Relaxed structures: Ni3Fe

In Ni3Fe, every Ni atom was replaced by Co, Pd or Pt. Each began in the structure of Ni3Fe, and the atoms and the lattice relaxed within its symmetry.

Ni3Fe (C2/m), spin-polarized, relaxed in PBEsol (VASP):
{"group": "C2/m", "cell": {"a": 8.172, "b": 2.46, "c": 4.277, "beta": 99.99}, "sites": [["Fe", "2c", 0, 0, 0.5], ["Ni", "2b", 0, 0.5, 0], ["Ni", "4i", 0.2497, 0, 0.2484]]}

Co3Fe (C2/m), spin-polarized, relaxed in PBEsol (VASP):
{"group": "C2/m", "cell": {"a": 8.173, "b": 2.472, "c": 4.26, "beta": 100.09}, "sites": [["Co", "2b", 0, 0.5, 0], ["Co", "4i", 0.247, 0, 0.245], ["Fe", "2c", 0, 0, 0.5]]}

Pd3Fe (C2/m), spin-polarized, relaxed in PBEsol (VASP):
{"group": "C2/m", "cell": {"a": 8.961, "b": 2.722, "c": 4.678, "beta": 101.44}, "sites": [["Fe", "2c", 0, 0, 0.5], ["Pd", "2b", 0, 0.5, 0], ["Pd", "4i", 0.2438, 0.5, 0.7432]]}

Pt3Fe (C2/m), spin-polarized, not the ground state, relaxed in PBEsol (VASP):
{"group": "C2/m", "cell": {"a": 9.07, "b": 2.722, "c": 4.724, "beta": 100.71}, "sites": [["Fe", "2c", 0, 0, 0.5], ["Pt", "2b", 0, 0.5, 0], ["Pt", "4i", 0.244, 0.5, 0.7439]]}

Pd3Fe (C2/m), held on the lattice of Ni3Fe, spin-polarized, relaxed in PBEsol (VASP):
{"group": "C2/m", "cell": {"a": 8.173, "b": 2.46, "c": 4.277, "beta": 99.99}, "sites": [["Fe", "2c", 0, 0, 0.5], ["Pd", "2b", 0, 0.5, 0], ["Pd", "4i", 0.2453, 0.5, 0.7434]]}
